Relaxed structures: Hf3TiN4

In strained Hf3TiN4, one Hf atom in 12 (site 2 of 2) was replaced by V, Zr or Mo. All runs used one cell of 32 atoms, in which the atoms and the lattice normal to the strained plane relaxed.

Hf3TiN4 (P-1), under +1.5% of biaxial strain in the (010) plane ({110} on the underlying cubic axes), relaxed in PBE:
{"group": "P-1", "cell": {"a": 3.144, "b": 5.554, "c": 5.588, "alpha": 99.56, "beta": 90.05, "gamma": 106.44}, "sites": [["Hf", "1b", 0, 0, 0.5], ["Hf", "2i", 0.246, 0.4918, 0.2418], ["N", "2i", 0.1222, 0.2447, 0.8748], ["N", "2i", 0.3747, 0.7492, 0.6246], ["Ti", "1d", 0.5, 0, 0]]}

V substituting for Hf (site 2 of 2) in Hf3TiN4 (P-1), under +1.5% of biaxial strain in the (010) plane ({110} on the underlying cubic axes), 1 in 12, spin-polarized, relaxed in PBE:
{"group": "P-1", "cell": {"a": 7.094, "b": 7.192, "c": 8.382, "alpha": 74.3, "beta": 66.08, "gamma": 71.84}, "sites": [["Hf", "1d", 0.5, 0, 0], ["Hf", "2i", 0.0626, 0.9363, 0.3148], ["Hf", "2i", 0.1867, 0.8074, 0.9332], ["Hf", "2i", 0.2464, 0.2546, 0.7461], ["Hf", "2i", 0.3052, 0.6937, 0.5635], ["Hf", "2i", 0.4318, 0.5548, 0.1905], ["N", "2i", 0.0359, 0.2222, 0.4035], ["N", "2i", 0.0935, 0.6541, 0.2212], ["N", "2i", 0.1562, 0.094, 0.0315], ["N", "2i", 0.2162, 0.5287, 0.846], ["N", "2i", 0.2869, 0.9699, 0.6531], ["N", "2i", 0.343, 0.4063, 0.4683], ["N", "2i", 0.4076, 0.8429, 0.2814], ["N", "2i", 0.4661, 0.2797, 0.0956], ["Ti", "2i", 0.1238, 0.3767, 0.1293], ["Ti", "2i", 0.3649, 0.1268, 0.378], ["V", "1g", 0, 0.5, 0.5]]}

Zr substituting for Hf (site 2 of 2) in Hf3TiN4 (P-1), under +1.5% of biaxial strain in the (010) plane ({110} on the underlying cubic axes), 1 in 12, relaxed in PBE:
{"group": "P-1", "cell": {"a": 7.119, "b": 7.194, "c": 8.422, "alpha": 74.52, "beta": 65.78, "gamma": 72.03}, "sites": [["Hf", "1d", 0.5, 0, 0], ["Hf", "2i", 0.0636, 0.9423, 0.3136], ["Hf", "2i", 0.1865, 0.8058, 0.9355], ["Hf", "2i", 0.2493, 0.2511, 0.7493], ["Hf", "2i", 0.3116, 0.6948, 0.5633], ["Hf", "2i", 0.4354, 0.5551, 0.1872], ["N", "2i", 0.0353, 0.217, 0.403], ["N", "2i", 0.0954, 0.6583, 0.215], ["N", "2i", 0.1561, 0.0935, 0.0314], ["N", "2i", 0.2159, 0.5291, 0.8457], ["N", "2i", 0.285, 0.9709, 0.654], ["N", "2i", 0.349, 0.4054, 0.4681], ["N", "2i", 0.4065, 0.8433, 0.281], ["N", "2i", 0.4661, 0.2791, 0.0955], ["Ti", "2i", 0.125, 0.3756, 0.1263], ["Ti", "2i", 0.3721, 0.126, 0.3756], ["Zr", "1g", 0, 0.5, 0.5]]}

Mo substituting for Hf (site 2 of 2) in Hf3TiN4 (P-1), under +1.5% of biaxial strain in the (010) plane ({110} on the underlying cubic axes), 1 in 12, relaxed in PBE:
{"group": "P-1", "cell": {"a": 7.103, "b": 7.193, "c": 8.393, "alpha": 74.37, "beta": 65.99, "gamma": 71.9}, "sites": [["Hf", "1d", 0.5, 0, 0], ["Hf", "2i", 0.0627, 0.9336, 0.3144], ["Hf", "2i", 0.1868, 0.8087, 0.9312], ["Hf", "2i", 0.2458, 0.2556, 0.7455], ["Hf", "2i", 0.303, 0.6942, 0.5632], ["Hf", "2i", 0.4331, 0.5551, 0.1901], ["Mo", "1g", 0, 0.5, 0.5], ["N", "2i", 0.0382, 0.2166, 0.4007], ["N", "2i", 0.0969, 0.6564, 0.2143], ["N", "2i", 0.1568, 0.0946, 0.0314], ["N", "2i", 0.2164, 0.5284, 0.8457], ["N", "2i", 0.2867, 0.9703, 0.6529], ["N", "2i", 0.351, 0.4036, 0.4668], ["N", "2i", 0.4082, 0.8429, 0.2811], ["N", "2i", 0.4661, 0.2804, 0.0956], ["Ti", "2i", 0.1224, 0.3788, 0.1294], ["Ti", "2i", 0.3641, 0.125, 0.379]]}
